Relaxed structures: CaLaPd2As2

In CaLaPd2As2, every Pd atom was replaced by Ni, Cu, Pt or Au. Each began in the structure of CaLaPd2As2, and the atoms and the lattice relaxed within its symmetry.

CaLaPd2As2 (P-3m1), relaxed in LDA (GPAW):
{"group": "P-3m1", "cell": {"a": 4.245, "c": 7.942}, "sites": [["As", "2d", "1/3", "2/3", 0.7478], ["Ca", "1a", 0, 0, 0], ["La", "1b", 0, 0, 0.5], ["Pd", "2d", "1/3", "2/3", 0.2376]]}

CaLaPd2As2 (P-3m1), relaxed in r2SCAN+rVV10 (our DFT code):
{"group": "P-3m1", "cell": {"a": 4.3, "c": 8.079}, "sites": [["As", "2d", "1/3", "2/3", 0.7492], ["Ca", "1a", 0, 0, 0], ["La", "1b", 0, 0, 0.5], ["Pd", "2d", "1/3", "2/3", 0.2392]]}

CaLaPd2As2 (P-3m1), relaxed in r2SCAN-L (VASP):
{"group": "P-3m1", "cell": {"a": 4.335, "c": 8.104}, "sites": [["As", "2d", "1/3", "2/3", 0.7476], ["Ca", "1a", 0, 0, 0], ["La", "1b", 0, 0, 0.5], ["Pd", "2d", "1/3", "2/3", 0.239]]}

CaLaPd2As2 (P-3m1), relaxed in optB88-vdW (CP2K):
{"group": "P-3m1", "cell": {"a": 4.368, "c": 8.124}, "sites": [["As", "2d", "1/3", "2/3", 0.7476], ["Ca", "1a", 0, 0, 0], ["La", "1b", 0, 0, 0.5], ["Pd", "2d", "1/3", "2/3", 0.2377]]}

CaLaNi2As2 (P-3m1), relaxed in r2SCAN+rVV10 (our DFT code):
{"group": "P-3m1", "cell": {"a": 4.063, "c": 8.25}, "sites": [["As", "2d", "1/3", "2/3", 0.7575], ["Ca", "1a", 0, 0, 0], ["La", "1b", 0, 0, 0.5], ["Ni", "2d", "1/3", "2/3", 0.2509]]}

CaLaNi2As2 (P-3m1), relaxed in HSE06 (our DFT code):
{"group": "P-3m1", "cell": {"a": 4.089, "c": 8.219}, "sites": [["As", "2d", "1/3", "2/3", 0.7534], ["Ca", "1a", 0, 0, 0], ["La", "1b", 0, 0, 0.5], ["Ni", "2d", "1/3", "2/3", 0.2489]]}

CaLaCu2As2 (P-3m1), relaxed in r2SCAN+rVV10 (our DFT code):
{"group": "P-3m1", "cell": {"a": 4.14, "c": 8.256}, "sites": [["As", "2d", "1/3", "2/3", 0.7597], ["Ca", "1a", 0, 0, 0], ["Cu", "2d", "1/3", "2/3", 0.2545], ["La", "1b", 0, 0, 0.5]]}

CaLaCu2As2 (P-3m1), relaxed in HSE06 (our DFT code):
{"group": "P-3m1", "cell": {"a": 4.184, "c": 8.256}, "sites": [["As", "2d", "1/3", "2/3", 0.7561], ["Ca", "1a", 0, 0, 0], ["Cu", "2d", "1/3", "2/3", 0.2535], ["La", "1b", 0, 0, 0.5]]}

CaLaPt2As2 (P-3m1), relaxed in PBEsol (our DFT code):
{"group": "P-3m1", "cell": {"a": 4.264, "c": 8.141}, "sites": [["As", "2d", "1/3", "2/3", 0.7479], ["Ca", "1a", 0, 0, 0], ["La", "1b", 0, 0, 0.5], ["Pt", "2d", "1/3", "2/3", 0.2421]]}

CaLaPt2As2 (P-3m1), relaxed in r2SCAN+rVV10 (our DFT code):
{"group": "P-3m1", "cell": {"a": 4.277, "c": 8.206}, "sites": [["As", "2d", "1/3", "2/3", 0.7507], ["Ca", "1a", 0, 0, 0], ["La", "1b", 0, 0, 0.5], ["Pt", "2d", "1/3", "2/3", 0.2426]]}

CaLaPt2As2 (P-3m1), relaxed in HSE06 (our DFT code):
{"group": "P-3m1", "cell": {"a": 4.282, "c": 8.278}, "sites": [["As", "2d", "1/3", "2/3", 0.7484], ["Ca", "1a", 0, 0, 0], ["La", "1b", 0, 0, 0.5], ["Pt", "2d", "1/3", "2/3", 0.2447]]}

CaLaPt2As2 (P-3m1), relaxed in optB88-vdW (CP2K):
{"group": "P-3m1", "cell": {"a": 4.35, "c": 8.242}, "sites": [["As", "2d", "1/3", "2/3", 0.7499], ["Ca", "1a", 0, 0, 0], ["La", "1b", 0, 0, 0.5], ["Pt", "2d", "1/3", "2/3", 0.2418]]}

CaLaAu2As2 (P-3m1), relaxed in PBEsol (our DFT code):
{"group": "P-3m1", "cell": {"a": 4.386, "c": 8.112}, "sites": [["As", "2d", "1/3", "2/3", 0.7601], ["Au", "2d", "1/3", "2/3", 0.257], ["Ca", "1a", 0, 0, 0], ["La", "1b", 0, 0, 0.5]]}

CaLaAu2As2 (P-3m1), relaxed in LDA (GPAW):
{"group": "P-3m1", "cell": {"a": 4.361, "c": 8.023}, "sites": [["As", "2d", "1/3", "2/3", 0.7631], ["Au", "2d", "1/3", "2/3", 0.2572], ["Ca", "1a", 0, 0, 0], ["La", "1b", 0, 0, 0.5]]}

CaLaAu2As2 (P-3m1), relaxed in r2SCAN+rVV10 (our DFT code):
{"group": "P-3m1", "cell": {"a": 4.397, "c": 8.201}, "sites": [["As", "2d", "1/3", "2/3", 0.7652], ["Au", "2d", "1/3", "2/3", 0.2595], ["Ca", "1a", 0, 0, 0], ["La", "1b", 0, 0, 0.5]]}

CaLaAu2As2 (P-3m1), relaxed in r2SCAN-L (VASP):
{"group": "P-3m1", "cell": {"a": 4.456, "c": 8.158}, "sites": [["As", "2d", "1/3", "2/3", 0.7659], ["Au", "2d", "1/3", "2/3", 0.2607], ["Ca", "1a", 0, 0, 0], ["La", "1b", 0, 0, 0.5]]}

CaLaAu2As2 (P-3m1), relaxed in HSE06 (our DFT code):
{"group": "P-3m1", "cell": {"a": 4.412, "c": 8.277}, "sites": [["As", "2d", "1/3", "2/3", 0.7578], ["Au", "2d", "1/3", "2/3", 0.257], ["Ca", "1a", 0, 0, 0], ["La", "1b", 0, 0, 0.5]]}

CaLaCu2As2 (P-3m1), held on the lattice of CaLaPd2As2, relaxed in r2SCAN (our DFT code):
{"group": "P-3m1", "cell": {"a": 4.313, "c": 8.151}, "sites": [["As", "2d", "1/3", "2/3", 0.7579], ["Ca", "1a", 0, 0, 0], ["Cu", "2d", "1/3", "2/3", 0.2569], ["La", "1b", 0, 0, 0.5]]}

CaLaCu2As2 (P-3m1), held on the lattice of CaLaPd2As2, relaxed in PBEsol (our DFT code):
{"group": "P-3m1", "cell": {"a": 4.276, "c": 8.033}, "sites": [["As", "2d", "1/3", "2/3", 0.7556], ["Ca", "1a", 0, 0, 0], ["Cu", "2d", "1/3", "2/3", 0.2568], ["La", "1b", 0, 0, 0.5]]}

CaLaCu2As2 (P-3m1), held on the lattice of CaLaPd2As2, relaxed in r2SCAN+rVV10 (our DFT code):
{"group": "P-3m1", "cell": {"a": 4.3, "c": 8.08}, "sites": [["As", "2d", "1/3", "2/3", 0.7584], ["Ca", "1a", 0, 0, 0], ["Cu", "2d", "1/3", "2/3", 0.2562], ["La", "1b", 0, 0, 0.5]]}

CaLaCu2As2 (P-3m1), held on the lattice of CaLaPd2As2, relaxed in HSE06 (our DFT code):
{"group": "P-3m1", "cell": {"a": 4.31, "c": 8.142}, "sites": [["As", "2d", "1/3", "2/3", 0.7551], ["Ca", "1a", 0, 0, 0], ["Cu", "2d", "1/3", "2/3", 0.2551], ["La", "1b", 0, 0, 0.5]]}
